Relaxed structures: YbCu2

One point defect at a time was put into YbCu2: Cu vacancy (site 1 of 2); Yb vacancy; Cu-on-Yb antisite. The perfect cell has 36 atoms. Its lattice was held, and the atoms relaxed.

A neutral Cu vacancy (site 1 of 2) in YbCu2 (P63/mmc), 36-atom cell, relaxed in r2SCAN:
{"group": "P-31m", "cell": {"a": 8.962, "c": 8.415}, "sites": [["Cu", "1b", 0, 0, 0.5], ["Cu", "2c", "1/3", "2/3", 0], ["Cu", "2d", "1/3", "2/3", 0.5], ["Cu", "6k", 0, 0.1643, 0.2541], ["Cu", "12l", 0.1681, 0.5009, 0.249], ["Yb", "6k", 0, 0.3321, 0.9406], ["Yb", "6k", 0, 0.3343, 0.5596]]}

A neutral Cu vacancy (site 1 of 2) in YbCu2 (P63/mmc), 36-atom cell, relaxed in PBEsol:
{"group": "P-31m", "cell": {"a": 8.855, "c": 8.39}, "sites": [["Cu", "1b", 0, 0, 0.5], ["Cu", "2c", "1/3", "2/3", 0], ["Cu", "2d", "1/3", "2/3", 0.5], ["Cu", "6k", 0, 0.1649, 0.2534], ["Cu", "12l", 0.1674, 0.5004, 0.2491], ["Yb", "6k", 0, 0.332, 0.9401], ["Yb", "6k", 0, 0.3341, 0.5605]]}

A neutral Yb vacancy in YbCu2 (P63/mmc), 36-atom cell, relaxed in r2SCAN:
{"group": "P31m", "cell": {"a": 8.962, "c": 8.415}, "sites": [["Cu", "3c", 0, 0.4896, 0.7503], ["Cu", "3c", 0, 0.6464, 0.9995], ["Cu", "3c", 0, 0.6626, 0.4996], ["Cu", "3c", 0, 0.8332, 0.2668], ["Cu", "6d", 0.1626, 0.8161, 0.7461], ["Cu", "6d", 0.164, 0.6649, 0.2479], ["Yb", "1a", 0, 0, 0.6056], ["Yb", "2b", "1/3", "2/3", 0.5581], ["Yb", "2b", "1/3", "2/3", 0.9481], ["Yb", "3c", 0, 0.2814, 0.0409], ["Yb", "3c", 0, 0.3314, 0.4355]]}

A neutral Yb vacancy in YbCu2 (P63/mmc), 36-atom cell, relaxed in PBEsol:
{"group": "P31m", "cell": {"a": 8.855, "c": 8.39}, "sites": [["Cu", "3c", 0, 0.4922, 0.7499], ["Cu", "3c", 0, 0.6484, 0.9995], ["Cu", "3c", 0, 0.6632, 0.4999], ["Cu", "3c", 0, 0.8333, 0.2649], ["Cu", "6d", 0.1643, 0.8209, 0.7467], ["Cu", "6d", 0.1649, 0.6648, 0.248], ["Yb", "1a", 0, 0, 0.5995], ["Yb", "2b", "1/3", "2/3", 0.5592], ["Yb", "2b", "1/3", "2/3", 0.9461], ["Yb", "3c", 0, 0.2872, 0.044], ["Yb", "3c", 0, 0.3317, 0.4357]]}

A neutral Cu-on-Yb antisite in YbCu2 (P63/mmc), 36-atom cell, relaxed in r2SCAN:
{"group": "P31m", "cell": {"a": 8.962, "c": 8.415}, "sites": [["Cu", "1a", 0, 0, 0.9216], ["Cu", "3c", 0, 0.5, 0.7519], ["Cu", "3c", 0, 0.6644, 0.9997], ["Cu", "3c", 0, 0.6672, 0.4989], ["Cu", "3c", 0, 0.8347, 0.2527], ["Cu", "6d", 0.1626, 0.8311, 0.7515], ["Cu", "6d", 0.1644, 0.6657, 0.2489], ["Yb", "1a", 0, 0, 0.5784], ["Yb", "2b", "1/3", "2/3", 0.5632], ["Yb", "2b", "1/3", "2/3", 0.9454], ["Yb", "3c", 0, 0.3099, 0.0513], ["Yb", "3c", 0, 0.3328, 0.4388]]}

A neutral Cu-on-Yb antisite in YbCu2 (P63/mmc), 36-atom cell, relaxed in PBEsol:
{"group": "P31m", "cell": {"a": 8.855, "c": 8.39}, "sites": [["Cu", "1a", 0, 0, 0.9209], ["Cu", "3c", 0, 0.4999, 0.7518], ["Cu", "3c", 0, 0.6655, 0.9996], ["Cu", "3c", 0, 0.6674, 0.4992], ["Cu", "3c", 0, 0.8347, 0.2521], ["Cu", "6d", 0.1634, 0.8325, 0.7519], ["Cu", "6d", 0.1652, 0.6659, 0.2489], ["Yb", "1a", 0, 0, 0.577], ["Yb", "2b", "1/3", "2/3", 0.5636], ["Yb", "2b", "1/3", "2/3", 0.9439], ["Yb", "3c", 0, 0.3124, 0.0529], ["Yb", "3c", 0, 0.3328, 0.4385]]}
